Relaxed structures: AgIn

In AgIn, every In atom was replaced by Al, Sb or Au. Each began in the structure of AgIn, and the atoms and the lattice relaxed within its symmetry.

AgIn (P3m1), relaxed in PBEsol (our DFT code):
{"group": "P3m1", "cell": {"a": 3.118, "c": 9.671}, "sites": [["Ag", "1a", 0, 0, 0.5123], ["Ag", "1c", "2/3", "1/3", 0.738], ["In", "1a", 0, 0, 0.9808], ["In", "1b", "1/3", "2/3", 0.2689]]}

AgIn (P3m1), relaxed in BLYP (VASP):
{"group": "P3m1", "cell": {"a": 3.323, "c": 10.337}, "sites": [["Ag", "1a", 0, 0, 0.5179], ["Ag", "1c", "2/3", "1/3", 0.7324], ["In", "1a", 0, 0, 0.975], ["In", "1b", "1/3", "2/3", 0.2747]]}

AgIn (P3m1), relaxed in r2SCAN (our DFT code):
{"group": "P3m1", "cell": {"a": 3.147, "c": 9.827}, "sites": [["Ag", "1a", 0, 0, 0.5132], ["Ag", "1c", "2/3", "1/3", 0.7374], ["In", "1a", 0, 0, 0.9809], ["In", "1b", "1/3", "2/3", 0.2684]]}

AgIn (P3m1), relaxed in PBE (SIESTA):
{"group": "P3m1", "cell": {"a": 3.174, "c": 10.097}, "sites": [["Ag", "1a", 0, 0, 0.5135], ["Ag", "1c", "2/3", "1/3", 0.7367], ["In", "1a", 0, 0, 0.9811], ["In", "1b", "1/3", "2/3", 0.2687]]}

AgAl (P3m1), relaxed in BLYP (VASP):
{"group": "P3m1", "cell": {"a": 3.093, "c": 8.915}, "sites": [["Ag", "1a", 0, 0, 0.487], ["Ag", "1c", "2/3", "1/3", 0.7629], ["Al", "1a", 0, 0, 0.0038], ["Al", "1b", "1/3", "2/3", 0.2463]]}

AgSb (P3m1), relaxed in PBEsol (our DFT code):
{"group": "P3m1", "cell": {"a": 3.174, "c": 9.992}, "sites": [["Ag", "1a", 0, 0, 0.5174], ["Ag", "1c", "2/3", "1/3", 0.7328], ["Sb", "1a", 0, 0, 0.9647], ["Sb", "1b", "1/3", "2/3", 0.2851]]}

AgSb (P3m1), relaxed in BLYP (VASP) (doubtful: it relaxed to a cell whose proportions differ from the given one's by over 8%):
{"group": "P3m1", "cell": {"a": 3.333, "c": 11.342}, "sites": [["Ag", "1a", 0, 0, 0.5269], ["Ag", "1c", "2/3", "1/3", 0.7232], ["Sb", "1a", 0, 0, 0.9333], ["Sb", "1b", "1/3", "2/3", 0.3166]]}

AgSb (P3m1), relaxed in r2SCAN (our DFT code):
{"group": "P3m1", "cell": {"a": 3.193, "c": 10.531}, "sites": [["Ag", "1a", 0, 0, 0.5214], ["Ag", "1c", "2/3", "1/3", 0.7287], ["Sb", "1a", 0, 0, 0.9522], ["Sb", "1b", "1/3", "2/3", 0.2977]]}

AgSb (P3m1), relaxed in PBE (SIESTA):
{"group": "P3m1", "cell": {"a": 3.242, "c": 10.329}, "sites": [["Ag", "1a", 0, 0, 0.5182], ["Ag", "1c", "2/3", "1/3", 0.732], ["Sb", "1a", 0, 0, 0.9647], ["Sb", "1b", "1/3", "2/3", 0.2851]]}

AgAu (P3m1), relaxed in PBEsol (our DFT code):
{"group": "P3m1", "cell": {"a": 2.853, "c": 9.552}, "sites": [["Ag", "1a", 0, 0, 0.5023], ["Ag", "1c", "2/3", "1/3", 0.7478], ["Au", "1a", 0, 0, 0.9967], ["Au", "1b", "1/3", "2/3", 0.2532]]}

AgAu (P3m1), relaxed in BLYP (VASP):
{"group": "P3m1", "cell": {"a": 2.977, "c": 10.128}, "sites": [["Ag", "1a", 0, 0, 0.5035], ["Ag", "1c", "2/3", "1/3", 0.7465], ["Au", "1a", 0, 0, 0.9945], ["Au", "1b", "1/3", "2/3", 0.2556]]}

AgAu (P3m1), relaxed in r2SCAN (our DFT code):
{"group": "P3m1", "cell": {"a": 2.878, "c": 9.706}, "sites": [["Ag", "1a", 0, 0, 0.5028], ["Ag", "1c", "2/3", "1/3", 0.7473], ["Au", "1a", 0, 0, 0.9959], ["Au", "1b", "1/3", "2/3", 0.2541]]}

AgAu (P3m1), relaxed in PBE (SIESTA):
{"group": "P3m1", "cell": {"a": 2.923, "c": 9.776}, "sites": [["Ag", "1a", 0, 0, 0.5019], ["Ag", "1c", "2/3", "1/3", 0.7482], ["Au", "1a", 0, 0, 0.9972], ["Au", "1b", "1/3", "2/3", 0.2527]]}

AgAl (P3m1), held on the lattice of AgIn, relaxed in PBEsol (our DFT code):
{"group": "P3m1", "cell": {"a": 3.118, "c": 9.674}, "sites": [["Ag", "1a", 0, 0, 0.4956], ["Ag", "1c", "2/3", "1/3", 0.7556], ["Al", "1a", 0, 0, 0.9917], ["Al", "1b", "1/3", "2/3", 0.2572]]}

AgAl (P3m1), held on the lattice of AgIn, relaxed in BLYP (VASP):
{"group": "P3m1", "cell": {"a": 3.329, "c": 10.33}, "sites": [["Ag", "1a", 0, 0, 0.5084], ["Ag", "1c", "2/3", "1/3", 0.7416], ["Al", "1a", 0, 0, 0.9466], ["Al", "1b", "1/3", "2/3", 0.3035]]}

AgAl (P3m1), held on the lattice of AgIn, relaxed in r2SCAN (our DFT code):
{"group": "P3m1", "cell": {"a": 3.147, "c": 9.83}, "sites": [["Ag", "1a", 0, 0, 0.4666], ["Ag", "1c", "2/3", "1/3", 0.7831], ["Al", "1a", 0, 0, 0.0099], ["Al", "1b", "1/3", "2/3", 0.2404]]}

AgAl (P3m1), held on the lattice of AgIn, relaxed in PBE (SIESTA):
{"group": "P3m1", "cell": {"a": 3.175, "c": 10.098}, "sites": [["Ag", "1a", 0, 0, 0.4951], ["Ag", "1c", "2/3", "1/3", 0.7565], ["Al", "1a", 0, 0, 0.9946], ["Al", "1b", "1/3", "2/3", 0.2537]]}
